Computed properties of Mo2RhCo (P4/mmm)

The starting structure is a calculated one from the Alexandria database (agm003176396).

Method
Structure relaxed by r2SCAN in the program VASP. Also run on that structure: the hybrid HSE06 (VASP) and RPA@r2SCAN (VASP). Relaxed separately: PBEsol (VASP).

Computing times, on virtual CPUs of a shared Intel Xeon server
Method | k-points | One run
r2SCAN (VASP) | 11×11×11 | 4.8 min on 1 CPU
PBEsol (VASP) | 11×11×11 | 64 s on 1 CPU
r2SCAN+SOC (VASP) | 11×11×11 | 3.7 min on 8 CPUs
v2-sregTM (VASP) | 11×11×11 | 3.1 min on 1 CPU
r2SCAN+rVV10 (VASP) | 11×11×11 | 3.1 min on 2 CPUs
HSE06 (VASP) | 10×10×10 | 23 min on 16 CPUs
HSEsol (VASP) | 10×10×10 | 24 min on 16 CPUs
RPA@r2SCAN (VASP) | n/a | 36 min on 16 CPUs
One run is the wall time to compute the 4-atom cell from scratch, at fixed geometry with those k-points, plus any analysis of its bands, orbitals and charges, which differs between methods. HSE06 (VASP) takes its exact exchange from every second k-point along each axis. HSEsol (VASP) takes its exact exchange from every second k-point along each axis. The RPA's time for a cell covers about twenty starts of its program, on the primitive cell and several k-meshes, which count as one run.

The properties listed below are for a state with no moment on Co. The RPA's numerical error is about 5 meV per atom in a crystal with a clear gap and 15 in one without, or at times three times that, so it doesn't resolve smaller differences. Its formation energies count from magnetic elements whose own energies can be 0.1 to 0.2 eV per atom off. HSE06 tends to make a metal's bands too wide and its moments too large, so a GGA is often nearer to measurement. The density of states is a broadened average over interpolated bands, and can be 20% or more from the value at the Fermi level itself.

Structure
The crystal is tetragonal (P4/mmm). Its primitive cell in extended XYZ format, in Å:
4
Lattice="3.7822 0 0 0 3.7822 0 0 0 3.8202" pbc="T T T"
Co 0 0 0
Mo 0 1.891 1.91
Mo 1.891 0 1.91
Rh 1.891 1.891 0

Stability
At 0 K, PBEsol finds no imaginary vibration at the zone centre.

Properties
Property | Method and value
Formation energy (eV/atom) | r2SCAN gives 0.010, PBEsol gives −0.083, RPA@r2SCAN gives −0.027
Volume per atom (Å³) | r2SCAN gives 13.66, PBEsol gives 13.42
Bulk modulus (GPa) | r2SCAN gives 281, PBEsol gives 289
Density of states at E_F (states/eV per atom) | r2SCAN gives 0.53, HSE06 gives 0.39, PBEsol gives 0.57
Shear modulus (GPa) | r2SCAN gives 139, PBEsol gives 145
Debye temperature from elasticity (K) | r2SCAN gives 499, PBEsol gives 509
Highest phonon at Γ (cm⁻¹) | PBEsol gives 237

It has no band gap in r2SCAN, and the states at the Fermi level are mainly Mo d and Co d. It has none in HSE06 or HSEsol either.